Relaxed structures: Tl2O

A uniaxial stress strained Tl2O along [11-20]. Positive strain is tensile. The atoms and the rest of the lattice relaxed, so that the only stress is the imposed one.

Tl2O (R-3m), -0.75% uniaxial strain along [11-20], relaxed in r2SCAN+D3(BJ) (VASP):
{"group": "C2/m", "cell": {"a": 6.116, "b": 3.495, "c": 12.968, "beta": 98.9}, "sites": [["O", "4i", 0.0847, 0.5, 0.7506], ["Tl", "4i", 0.1209, 0, 0.3673], ["Tl", "4i", 0.2098, 0.5, 0.131]]}

Tl2O (R-3m), -0.75% uniaxial strain along [11-20], relaxed in rev-vdW-DF2 (VASP):
{"group": "C2/m", "cell": {"a": 6.192, "b": 3.539, "c": 12.898, "beta": 99.07}, "sites": [["O", "4i", 0.0846, 0.5, 0.7504], ["Tl", "4i", 0.1212, 0, 0.3682], ["Tl", "4i", 0.2095, 0.5, 0.1304]]}

Tl2O (R-3m), -0.75% uniaxial strain along [11-20], relaxed in LDA (CP2K):
{"group": "C2/m", "cell": {"a": 6.05, "b": 3.457, "c": 12.488, "beta": 99.11}, "sites": [["O", "4i", 0.0857, 0.5, 0.7509], ["Tl", "4i", 0.1213, 0, 0.3705], ["Tl", "4i", 0.2075, 0.5, 0.127]]}

Tl2O (R-3m), +0.75% uniaxial strain along [11-20], relaxed in r2SCAN+D3(BJ) (VASP):
{"group": "C2/m", "cell": {"a": 6.081, "b": 3.548, "c": 12.921, "beta": 99.17}, "sites": [["O", "4i", 0.0817, 0.5, 0.7505], ["Tl", "4i", 0.1247, 0, 0.3675], ["Tl", "4i", 0.2114, 0.5, 0.1311]]}

Tl2O (R-3m), +0.75% uniaxial strain along [11-20], relaxed in rev-vdW-DF2 (VASP):
{"group": "C2/m", "cell": {"a": 6.159, "b": 3.592, "c": 12.847, "beta": 99.33}, "sites": [["O", "4i", 0.0823, 0.5, 0.7501], ["Tl", "4i", 0.1242, 0, 0.3684], ["Tl", "4i", 0.2108, 0.5, 0.1306]]}

Tl2O (R-3m), +0.75% uniaxial strain along [11-20], relaxed in LDA (CP2K):
{"group": "C2/m", "cell": {"a": 6.017, "b": 3.509, "c": 12.432, "beta": 99.46}, "sites": [["O", "4i", 0.0818, 0.5, 0.7509], ["Tl", "4i", 0.1253, 0, 0.3705], ["Tl", "4i", 0.2103, 0.5, 0.1269]]}

Tl2O (R-3m), +1.5% uniaxial strain along [11-20], relaxed in r2SCAN+D3(BJ) (VASP):
{"group": "C2/m", "cell": {"a": 6.064, "b": 3.574, "c": 12.896, "beta": 99.31}, "sites": [["O", "4i", 0.0801, 0.5, 0.7504], ["Tl", "4i", 0.1267, 0, 0.3676], ["Tl", "4i", 0.2123, 0.5, 0.1311]]}

Tl2O (R-3m), +1.5% uniaxial strain along [11-20], relaxed in rev-vdW-DF2 (VASP):
{"group": "C2/m", "cell": {"a": 6.144, "b": 3.619, "c": 12.822, "beta": 99.45}, "sites": [["O", "4i", 0.0804, 0.5, 0.75], ["Tl", "4i", 0.1264, 0, 0.3685], ["Tl", "4i", 0.2121, 0.5, 0.1307]]}

Tl2O (R-3m), +1.5% uniaxial strain along [11-20], relaxed in LDA (CP2K):
{"group": "C2/m", "cell": {"a": 6.0, "b": 3.535, "c": 12.407, "beta": 99.65}, "sites": [["O", "4i", 0.0789, 0.5, 0.7508], ["Tl", "4i", 0.1283, 0, 0.3706], ["Tl", "4i", 0.2124, 0.5, 0.1269]]}

Tl2O (R-3m), +1.5% uniaxial strain along [11-20], other dimensions held, relaxed in r2SCAN+D3(BJ) (VASP):
{"group": "C2/m", "cell": {"a": 6.099, "b": 3.574, "c": 12.946, "beta": 99.03}, "sites": [["O", "4i", 0.0808, 0.5, 0.7503], ["Tl", "4i", 0.1248, 0, 0.367], ["Tl", "4i", 0.2128, 0.5, 0.1318]]}

Tl2O (R-3m), +1.5% uniaxial strain along [11-20], other dimensions held, relaxed in rev-vdW-DF2 (VASP):
{"group": "C2/m", "cell": {"a": 6.176, "b": 3.619, "c": 12.872, "beta": 99.2}, "sites": [["O", "4i", 0.0819, 0.5, 0.7501], ["Tl", "4i", 0.124, 0, 0.3678], ["Tl", "4i", 0.2116, 0.5, 0.1313]]}

Tl2O (R-3m), +1.5% uniaxial strain along [11-20], other dimensions held, relaxed in LDA (CP2K):
{"group": "C2/m", "cell": {"a": 6.033, "b": 3.535, "c": 12.46, "beta": 99.29}, "sites": [["O", "4i", 0.0813, 0.5, 0.7507], ["Tl", "4i", 0.1249, 0, 0.3699], ["Tl", "4i", 0.2112, 0.5, 0.1277]]}
